Relaxed structures: LaTiO2S

In LaTiO2S, every S atom was replaced by Se or Te. Each began in the structure of LaTiO2S, and the atoms and the lattice relaxed within its symmetry.

LaTiO2S (P4/mmm), unstable to distortion according to a learned potential, relaxed in r2SCAN (VASP):
{"group": "P4/mmm", "cell": {"a": 3.99, "c": 4.765}, "sites": [["La", "1a", 0, 0, 0], ["O", "2e", 0, 0.5, 0.5], ["S", "1c", 0.5, 0.5, 0], ["Ti", "1d", 0.5, 0.5, 0.5]]}

LaTiO2S (P4/mmm), unstable to distortion according to a learned potential, relaxed in PBEsol (VASP):
{"group": "P4/mmm", "cell": {"a": 3.96, "c": 4.708}, "sites": [["La", "1a", 0, 0, 0], ["O", "2e", 0, 0.5, 0.5], ["S", "1c", 0.5, 0.5, 0], ["Ti", "1d", 0.5, 0.5, 0.5]]}

LaTiO2Se (P4/mmm), unstable to distortion according to a learned potential, relaxed in r2SCAN (VASP):
{"group": "P4/mmm", "cell": {"a": 4.049, "c": 4.985}, "sites": [["La", "1a", 0, 0, 0], ["O", "2e", 0, 0.5, 0.5], ["Se", "1c", 0.5, 0.5, 0], ["Ti", "1d", 0.5, 0.5, 0.5]]}

LaTiO2Se (P4/mmm), unstable to distortion according to a learned potential, relaxed in PBEsol (VASP):
{"group": "P4/mmm", "cell": {"a": 4.019, "c": 4.929}, "sites": [["La", "1a", 0, 0, 0], ["O", "2e", 0, 0.5, 0.5], ["Se", "1c", 0.5, 0.5, 0], ["Ti", "1d", 0.5, 0.5, 0.5]]}

LaTiO2Te (P4/mmm), unstable to distortion according to a learned potential, relaxed in r2SCAN (VASP):
{"group": "P4/mmm", "cell": {"a": 4.179, "c": 5.353}, "sites": [["La", "1a", 0, 0, 0], ["O", "2e", 0, 0.5, 0.5], ["Te", "1c", 0.5, 0.5, 0], ["Ti", "1d", 0.5, 0.5, 0.5]]}

LaTiO2Te (P4/mmm), unstable to distortion according to a learned potential, relaxed in PBEsol (VASP):
{"group": "P4/mmm", "cell": {"a": 4.147, "c": 5.284}, "sites": [["La", "1a", 0, 0, 0], ["O", "2e", 0, 0.5, 0.5], ["Te", "1c", 0.5, 0.5, 0], ["Ti", "1d", 0.5, 0.5, 0.5]]}

LaTiO2Se (P4/mmm), held on the lattice of LaTiO2S, relaxed in r2SCAN (VASP):
{"group": "P4/mmm", "cell": {"a": 3.99, "c": 4.765}, "sites": [["La", "1a", 0, 0, 0], ["O", "2e", 0, 0.5, 0.5], ["Se", "1c", 0.5, 0.5, 0], ["Ti", "1d", 0.5, 0.5, 0.5]]}

LaTiO2Se (P4/mmm), held on the lattice of LaTiO2S, relaxed in PBEsol (VASP):
{"group": "P4/mmm", "cell": {"a": 3.96, "c": 4.708}, "sites": [["La", "1a", 0, 0, 0], ["O", "2e", 0, 0.5, 0.5], ["Se", "1c", 0.5, 0.5, 0], ["Ti", "1d", 0.5, 0.5, 0.5]]}
